Relaxed structures: Ti2TaRh3

Films of Ti2TaRh3 with (110) faces were cut to different thicknesses. Each has the bulk's composition, and bare surfaces. The in-plane lattice was held at the bulk's, and all atoms relaxed.

Ti2TaRh3 (P4/mmm), relaxed in r2SCAN (VASP):
{"group": "P4/mmm", "cell": {"a": 2.926, "c": 10.54}, "sites": [["Rh", "1d", 0.5, 0.5, 0.5], ["Rh", "2h", 0.5, 0.5, 0.1836], ["Ta", "1a", 0, 0, 0], ["Ti", "2g", 0, 0, 0.3383]]}

Ti2TaRh3 (P4/mmm), relaxed in PBEsol (VASP):
{"group": "P4/mmm", "cell": {"a": 2.9, "c": 10.498}, "sites": [["Rh", "1d", 0.5, 0.5, 0.5], ["Rh", "2h", 0.5, 0.5, 0.1822], ["Ta", "1a", 0, 0, 0], ["Ti", "2g", 0, 0, 0.3387]]}

The (110) surface of Ti2TaRh3 (P4/mmm), 4.1 Å film, relaxed in r2SCAN (VASP):
12
Lattice="10.5377 0 0 0 4.1379 0 0 0 15.0503" pbc="T T F"
Ti 3.586 2.069 6.426
Ti 6.952 2.069 6.426
Rh 2.034 0 6.627
Rh 5.269 0 6.598
Rh 8.503 0 6.627
Ta 0 2.069 6.641
Ta 0 0 8.41
Rh 2.034 2.069 8.423
Rh 8.503 2.069 8.423
Rh 5.269 2.069 8.453
Ti 3.586 0 8.624
Ti 6.952 0 8.624

The (110) surface of Ti2TaRh3 (P4/mmm), 4.1 Å film, relaxed in PBEsol (VASP):
12
Lattice="10.4977 0 0 0 4.1007 0 0 0 15.0503" pbc="T T F"
Ti 3.574 2.05 6.436
Ti 6.923 2.05 6.436
Rh 2.011 0 6.638
Rh 5.249 0 6.61
Rh 8.486 0 6.638
Ta 0 2.05 6.632
Ta 0 0 8.419
Rh 2.011 2.05 8.413
Rh 5.249 2.05 8.44
Rh 8.486 2.05 8.413
Ti 3.574 0 8.614
Ti 6.923 0 8.614

The (110) surface of Ti2TaRh3 (P4/mmm), 6.2 Å film, relaxed in r2SCAN (VASP):
18
Lattice="10.5377 0 0 0 4.1379 0 0 0 17.1006" pbc="T T F"
Ti 3.595 2.069 6.27
Ti 6.943 2.069 6.27
Rh 5.269 0 6.547
Rh 1.952 0 6.628
Rh 8.585 0 6.628
Ta 0 2.069 6.717
Ta 0 0 8.55
Ti 3.623 0 8.55
Ti 6.915 0 8.55
Rh 2.146 2.069 8.55
Rh 5.269 2.069 8.55
Rh 8.392 2.069 8.55
Ta 0 2.069 10.383
Rh 1.952 0 10.473
Rh 8.585 0 10.473
Rh 5.269 0 10.553
Ti 3.595 2.069 10.831
Ti 6.943 2.069 10.831

The (110) surface of Ti2TaRh3 (P4/mmm), 6.2 Å film, relaxed in PBEsol (VASP):
18
Lattice="10.4977 0 0 0 4.1007 0 0 0 17.1006" pbc="T T F"
Ti 3.568 2.05 6.293
Ti 6.929 2.05 6.293
Rh 1.943 0 6.645
Rh 5.249 0 6.566
Rh 8.555 0 6.645
Ta 0 2.05 6.711
Ta 0 0 8.55
Ti 3.615 0 8.55
Ti 6.883 0 8.55
Rh 2.122 2.05 8.55
Rh 5.249 2.05 8.55
Rh 8.376 2.05 8.55
Ta 0 2.05 10.39
Rh 1.943 0 10.455
Rh 5.249 0 10.535
Rh 8.555 0 10.455
Ti 3.568 2.05 10.807
Ti 6.929 2.05 10.807

The (110) surface of Ti2TaRh3 (P4/mmm), 8.2 Å film, relaxed in r2SCAN (VASP):
24
Lattice="10.5377 0 0 0 4.1379 0 0 0 19.1509" pbc="T T F"
Ti 3.523 2.069 6.208
Ti 7.015 2.069 6.208
Rh 5.269 0 6.501
Rh 1.904 0 6.627
Rh 8.633 0 6.627
Ta 0 2.069 6.759
Ti 3.629 0 8.427
Ti 6.909 0 8.427
Rh 5.269 2.069 8.498
Rh 2.117 2.069 8.552
Rh 8.421 2.069 8.552
Ta 0 0 8.659
Ta 0 2.069 10.492
Rh 2.117 0 10.599
Rh 8.421 0 10.599
Rh 5.269 0 10.653
Ti 3.629 2.069 10.724
Ti 6.909 2.069 10.724
Ta 0 0 12.392
Rh 1.904 2.069 12.524
Rh 8.633 2.069 12.524
Rh 5.269 2.069 12.65
Ti 3.523 0 12.943
Ti 7.015 0 12.943

The (110) surface of Ti2TaRh3 (P4/mmm), 8.2 Å film, relaxed in PBEsol (VASP):
24
Lattice="10.4977 0 0 0 4.1007 0 0 0 19.1509" pbc="T T F"
Ti 3.504 2.05 6.242
Ti 6.994 2.05 6.242
Rh 5.249 0 6.528
Rh 1.895 0 6.65
Rh 8.603 0 6.65
Ta 0 2.05 6.761
Ti 3.617 0 8.441
Ti 6.881 0 8.441
Rh 5.249 2.05 8.505
Rh 2.09 2.05 8.562
Rh 8.407 2.05 8.562
Ta 0 0 8.662
Ta 0 2.05 10.489
Rh 2.09 0 10.589
Rh 5.249 0 10.646
Rh 8.407 0 10.589
Ti 3.617 2.05 10.71
Ti 6.881 2.05 10.71
Ta 0 0 12.39
Rh 1.895 2.05 12.5
Rh 8.603 2.05 12.5
Rh 5.249 2.05 12.622
Ti 3.504 0 12.909
Ti 6.994 0 12.909
